Relaxed structures: Mg2Pb5S7

One point defect at a time was put into Mg2Pb5S7: S vacancy (site 3 of 4); S-on-Pb antisite (site 2 of 3); S interstitial. The perfect cell has 42 atoms. Its lattice was held, and the atoms relaxed.

Mg2Pb5S7 (C2/m), relaxed in r2SCAN:
{"group": "C2/m", "cell": {"a": 7.01, "b": 4.047, "c": 23.81, "beta": 95.63}, "sites": [["Mg", "4i", 0.1465, 0.5, 0.9395], ["Pb", "2d", 0, 0.5, 0.5], ["Pb", "4i", 0.0656, 0, 0.1963], ["Pb", "4i", 0.2172, 0, 0.6518], ["S", "2a", 0, 0, 0], ["S", "4i", 0.076, 0.5, 0.7278], ["S", "4i", 0.1413, 0, 0.4241], ["S", "4i", 0.2059, 0.5, 0.1181]]}

Mg2Pb5S7 (C2/m), relaxed in PBEsol:
{"group": "C2/m", "cell": {"a": 6.951, "b": 4.013, "c": 23.507, "beta": 95.66}, "sites": [["Mg", "4i", 0.1465, 0.5, 0.9393], ["Pb", "2d", 0, 0.5, 0.5], ["Pb", "4i", 0.0657, 0, 0.1966], ["Pb", "4i", 0.2172, 0, 0.6517], ["S", "2a", 0, 0, 0], ["S", "4i", 0.076, 0.5, 0.7276], ["S", "4i", 0.1413, 0, 0.4241], ["S", "4i", 0.2059, 0.5, 0.1184]]}

A neutral S vacancy (site 3 of 4) in Mg2Pb5S7 (C2/m), 42-atom cell, relaxed in r2SCAN:
41
Lattice="0 -7.0099 0 -6.0708 3.505 0 2.0236 -1.1683 -23.6949" pbc="T T T"
Mg -4.047 -2.337 -22.264
Mg 0 -2.337 -22.264
Mg -2.024 1.169 -22.264
S -2.024 -3.505 -20.891
S -4.047 0 -20.887
S 0 0 -20.891
Pb -4.047 -4.672 -19.03
Pb -0.001 -4.674 -19.03
Pb -2.022 -1.169 -19.03
S -4.048 -2.33 -17.221
S 0.007 -2.341 -17.218
S -2.03 1.165 -17.221
Pb -2.023 -3.505 -15.427
Pb -4.047 0 -15.387
Pb 0 0 -15.427
S -0.036 -4.694 -13.59
S -4.047 -4.632 -13.59
S -1.987 -1.19 -13.586
Pb 0.066 -2.375 -11.791
Pb -4.047 -2.26 -11.79
Pb -2.09 1.13 -11.79
S -2.023 -3.504 -10.044
S -0.001 -0.001 -10.044
Pb 0.077 -4.629 -8.306
Pb -2.1 -1.124 -8.308
Pb -4.047 2.248 -8.306
S -1.993 -5.823 -6.502
S -4.048 -2.372 -6.502
S -0.03 -2.319 -6.502
Pb -2.024 -3.505 -4.674
Pb -4.046 0 -4.705
Pb 0 0 -4.674
S 0.001 -4.672 -2.823
S -2.025 -1.168 -2.822
S -4.048 2.335 -2.823
Mg -4.047 -2.336 -1.451
Mg 0.001 -2.337 -1.451
Mg -2.024 1.168 -1.451
S -2.023 -3.505 -0.008
S -4.048 0 -0.008
S 0 0 -0.008

A neutral S vacancy (site 3 of 4) in Mg2Pb5S7 (C2/m), 42-atom cell, relaxed in PBEsol:
41
Lattice="0 -6.9515 0 -6.0202 3.4757 0 2.0067 -1.1586 -23.3924" pbc="T T T"
Mg -4.014 -2.317 -21.974
Mg 0.001 -2.317 -21.974
Mg -2.007 1.158 -21.974
S 0.001 -6.951 -20.616
S -2.007 -3.477 -20.616
S -4.014 0 -20.613
Pb -4.014 -4.632 -18.781
Pb -0.002 -4.635 -18.781
Pb -2.005 -1.16 -18.78
S -4.014 -2.309 -16.994
S 0.008 -2.322 -16.991
S -2.014 1.155 -16.994
Pb -2.007 -3.476 -15.23
Pb -4.013 0 -15.178
Pb 0 0 -15.23
S -0.041 -4.658 -13.409
S -4.014 -4.587 -13.409
S -1.966 -1.182 -13.405
Pb 0.066 -2.355 -11.636
Pb -4.014 -2.242 -11.636
Pb -2.072 1.121 -11.636
S -2.006 -3.474 -9.916
S -0.001 -0.002 -9.916
Pb 0.075 -4.591 -8.207
Pb -2.082 -1.115 -8.208
Pb -4.013 2.23 -8.207
S -1.971 -5.772 -6.431
S -4.014 -2.359 -6.431
S -0.036 -2.297 -6.432
Pb -4.012 -0.001 -4.655
Pb -2.007 -3.475 -4.62
Pb -0.001 0 -4.62
S 0.002 -4.632 -2.799
S -2.009 -1.157 -2.797
S -4.014 2.314 -2.799
Mg -4.014 -2.317 -1.437
Mg 0 -2.317 -1.438
Mg -2.007 1.159 -1.437
S -2.006 -3.476 -0.01
S -4.014 0 -0.009
S 0.001 0 -0.01

A neutral S-on-Pb antisite (site 2 of 3) in Mg2Pb5S7 (C2/m), 42-atom cell, relaxed in r2SCAN:
42
Lattice="0 -7.0099 0 -6.0708 3.505 0 2.0236 -1.1683 -23.6949" pbc="T T T"
S 0.025 -4.673 -23.668
S -2.011 -1.19 -23.668
S 2.011 -1.161 -23.655
Mg -4.031 -2.343 -22.282
Mg 0.013 -2.348 -22.282
Mg -2.016 1.164 -22.279
S -1.978 -3.531 -20.883
S -4.002 -0.026 -20.883
S 0.036 -0.021 -20.861
Pb 0.039 -4.69 -19.054
Pb -1.989 -1.194 -19.054
Pb -4.014 2.318 -19.054
S -4.01 -2.397 -17.243
S 0.07 -2.339 -17.243
S -1.931 1.115 -17.227
Pb 0.034 -0.02 -15.469
Pb -1.966 -3.529 -15.444
Pb -3.998 -0.038 -15.444
S -3.877 2.238 -13.661
S 0.073 -4.659 -13.648
S -2 -1.238 -13.648
Pb -2.055 1.186 -11.888
Pb 0.017 -2.397 -11.812
Pb -3.986 -2.321 -11.812
S -1.91 -3.488 -10.197
S -4.005 -0.107 -10.197
S 0.205 -0.118 -9.86
S -4.505 2.601 -8.63
Pb -0.093 -4.551 -8.123
Pb -2.176 -1.149 -8.123
S -2.027 1.17 -6.456
S -0.161 -2.385 -6.357
S -4.085 -2.173 -6.357
Pb -2.119 -3.484 -4.667
Pb -0.07 0.04 -4.686
Pb -4.113 0.072 -4.667
S -0.028 -4.672 -2.802
S -2.038 -1.145 -2.802
S -4.092 2.362 -2.69
Mg -4.077 -2.321 -1.455
Mg -0.028 -2.318 -1.455
Mg -2.052 1.185 -1.448

A neutral S-on-Pb antisite (site 2 of 3) in Mg2Pb5S7 (C2/m), 42-atom cell, relaxed in PBEsol:
42
Lattice="0 -6.9515 0 -6.0202 3.4757 0 2.0067 -1.1586 -23.3924" pbc="T T T"
S 0.016 -4.633 -23.383
S -2 -1.173 -23.383
S 2.001 -1.155 -23.373
Mg -3.998 -2.326 -21.994
Mg 0.015 -2.327 -21.994
Mg -1.997 1.153 -21.995
S -1.971 -3.496 -20.613
S -3.978 -0.021 -20.613
S 0.034 -0.019 -20.601
Pb 0.034 -4.648 -18.803
Pb -1.978 -1.181 -18.803
Pb -3.985 2.301 -18.801
S -3.985 -2.363 -17.012
S 0.054 -2.319 -17.012
S -1.927 1.113 -16.993
Pb -1.965 -3.494 -15.243
Pb -3.977 -0.027 -15.243
Pb 0.028 -0.016 -15.234
S 0.05 -4.624 -13.461
S -1.99 -1.207 -13.461
S -3.869 2.234 -13.44
Pb -0.01 -2.366 -11.651
Pb -3.976 -2.284 -11.651
Pb -2.034 1.174 -11.695
S -1.949 -3.459 -10.014
S -3.999 -0.058 -10.014
S 0.247 -0.143 -9.697
S -4.396 2.538 -8.472
Pb -0.078 -4.529 -8.047
Pb -2.137 -1.143 -8.047
S -2.033 1.174 -6.387
S -0.111 -2.346 -6.326
S -4.044 -2.207 -6.326
Pb -2.075 -3.461 -4.635
Pb -0.059 0.034 -4.645
Pb -4.06 0.052 -4.635
S -0.024 -4.64 -2.788
S -2.014 -1.135 -2.788
S -4.048 2.337 -2.708
Mg -4.031 -2.307 -1.45
Mg -0.018 -2.307 -1.45
Mg -2.026 1.17 -1.448

A neutral S interstitial in Mg2Pb5S7 (C2/m), 42-atom cell, relaxed in r2SCAN:
43
Lattice="0 -7.0099 0 -6.0708 3.505 0 2.0236 -1.1683 -23.6949" pbc="T T T"
S 0.034 -4.676 -23.671
S -1.967 -1.137 -23.675
S -4.027 -4.639 -23.648
Mg -2.019 -5.84 -22.263
Mg -4.068 -2.345 -22.254
Mg -0.001 -2.339 -22.258
S -2.047 -3.536 -20.924
S -4.115 -0.045 -20.939
S -0.053 -0.007 -20.905
Pb -0.076 -4.716 -19.11
Pb -2.108 -1.214 -19.104
Pb -4.127 2.284 -19.103
S -4.122 -2.454 -17.345
S -0.132 -2.341 -17.347
S -2.161 1.089 -17.322
Pb -2.183 -3.598 -15.563
Pb -4.219 -0.101 -15.575
Pb -0.16 -0.093 -15.562
S -2.261 -1.2 -13.886
S -4.193 2.146 -13.891
S -0.14 -4.757 -13.575
Pb -4.239 -2.656 -12.085
Pb -0.37 -2.346 -12.082
Pb -2.123 1.11 -11.811
S -0.043 -6.935 -10.055
S -3.527 -0.895 -10.054
S -1.977 -3.578 -10.047
S -4.56 0.895 -10.049
Pb 0.096 -4.616 -8.297
Pb -3.854 -4.356 -8.012
Pb -1.656 -1.153 -8.01
S -1.879 -5.751 -6.513
S 0.243 -2.302 -6.216
S -3.889 -2.142 -6.213
Pb 0.167 -6.924 -4.529
Pb -1.866 -3.401 -4.53
Pb -3.889 0.093 -4.519
S -3.97 -4.552 -2.707
S 0.138 -4.598 -2.718
S -1.874 -1.153 -2.705
Mg -1.942 -5.794 -1.362
Mg -3.963 -2.288 -1.377
Mg 0.083 -2.29 -1.376

A neutral S interstitial in Mg2Pb5S7 (C2/m), 42-atom cell, relaxed in PBEsol:
43
Lattice="0 -6.9515 0 -6.0202 3.4757 0 2.0067 -1.1586 -23.3924" pbc="T T T"
S -3.987 -4.604 -23.35
S 0.035 -4.629 -23.364
S -1.958 -1.131 -23.373
Mg -4.029 -2.327 -21.966
Mg -0.004 -2.319 -21.97
Mg -2.007 1.159 -21.972
S -4.076 -0.04 -20.662
S -2.041 -3.504 -20.648
S -0.053 -0.017 -20.635
Pb -2.093 -1.203 -18.856
Pb -4.093 2.262 -18.856
Pb -0.078 -4.679 -18.848
S -4.103 -2.428 -17.12
S -0.135 -2.34 -17.122
S -2.131 1.087 -17.088
Pb -2.159 -3.567 -15.355
Pb -4.195 -0.107 -15.391
Pb -0.154 -0.089 -15.354
S -2.25 -1.169 -13.682
S -4.144 2.11 -13.689
S -0.158 -4.729 -13.46
Pb -4.201 -2.636 -11.941
Pb -0.366 -2.324 -11.939
Pb -2.123 1.09 -11.669
S -0.018 -6.918 -9.924
S -1.983 -3.507 -9.92
S -3.487 -0.902 -9.927
S -4.529 0.903 -9.921
Pb 0.117 -4.565 -8.182
Pb -3.824 -4.315 -7.902
Pb -1.64 -1.146 -7.899
S -1.843 -5.692 -6.377
S 0.252 -2.302 -6.164
S -3.871 -2.105 -6.159
Pb 0.156 -6.864 -4.49
Pb -1.855 -3.38 -4.489
Pb -3.843 0.101 -4.451
S 0.126 -4.564 -2.698
S -3.92 -4.519 -2.678
S -1.857 -1.128 -2.676
Mg -1.925 -5.745 -1.359
Mg -3.932 -2.266 -1.362
Mg 0.084 -2.273 -1.361
